Orthorhombic VWIrPt from first principles

VWIrPt was modelled from VWIrNi (Pmmm) by replacing Ni by Pt.

We optimised the atoms and lattice with plane-wave r2SCAN in our DFT code, keeping the symmetry. For comparison we relaxed it with the hybrid HSE06 (our DFT code).

Computing times, on virtual CPUs of a shared AMD EPYC server
Method | k-points | One run
r2SCAN (our DFT code) | 11×11×10 | 43 s on 1 CPU
MS0 (VASP) | 11×11×10 | not given
HSE06 (our DFT code) | 9×9×8 | 30 s on 4 CPUs
HSE12 (our DFT code) | 9×9×8 | 35 s on 4 CPUs
PBEsol+DMFT (w2dynamics) | 12×12×12 | not given
One run is the wall time to compute the 4-atom cell from scratch, at fixed geometry with those k-points, plus any analysis of its bands, orbitals and charges, which differs between methods. DMFT's k-points and times are for primitive cells, which can have fewer atoms, and one run covers its bands and all the iterations of its loop.

The plasma energy is the unscreened one, from the bands' slopes on the Fermi surface, which was sampled on a fine grid of its own, and not on the k-mesh. It is not the plasmon's energy, which is shifted by transitions between bands. Among metals that have been measured, Drude fits to optical data mostly come within 10% of such values for simple and noble metals. They are up to about 40% lower for transition metals and their compounds, and lower still for strongly correlated ones. The mean over directions is a root mean square. Spin-orbit coupling can matter with Ir, Pt and W: in tests on metals with 5d elements, it lowered the plasma energy by 5% typically and 17% at most. The resistivity is only the part that phonons cause in a perfect, ordered crystal, by the Boltzmann equation with harmonic phonons and no thermal expansion. In tests, half of 74 compounds measured 1.1 to 2 times r2SCAN's value, or 1.2 to 2.1 times PBEsol's, in part from their defects. A quarter measured more, carbides often several times as much, and a few about a third less than was computed. Spin-orbit coupling is left out, and can matter with Ir or Pt or W: in tests with Ta, W, Re, Ir and Pt, leaving it out put the resistivity 4 to 36% low. The mean over directions is the inverse of the mean conductivity, and is near a polycrystal's value. HSE06 tends to make a metal's bands too wide and its moments too large, so a GGA is often nearer to measurement.

The crystal is orthorhombic (Pmmm). Its primitive cell in POSCAR format:
VWIrPt
1.0
3.8656 0 0
0 3.8167 0
0 0 3.9091
V Pt W Ir
1 1 1 1
Direct
0 0 0
0 0.5 0.5
0.5 0.5 0
0.5 0 0.5

Property | r2SCAN | HSE06
Formation energy (eV/atom) | −0.430 | −0.484
Volume per atom (Å³) | 14.42 | 14.26
Resistivity from phonons at 300 K (mean over directions), in μΩ cm | 11.5 | n/a
Drude plasma energy (mean over directions), in eV | 6.14 | n/a

It has no band gap in r2SCAN, and the states at the Fermi level are mainly V d and W d. It has none in HSE06 or HSE12 either. Dynamical mean-field theory (PBEsol+DMFT in w2dynamics; U = 4.9 eV and J = 0.64 eV on V d) describes the paramagnet at 600 K. Such results depend on U and J. The paramagnet is a Fermi liquid. It has a mass enhancement of 1.1 and no large unscreened d moment.

At 0 K, r2SCAN finds no imaginary vibration in a supercell of 256 atoms.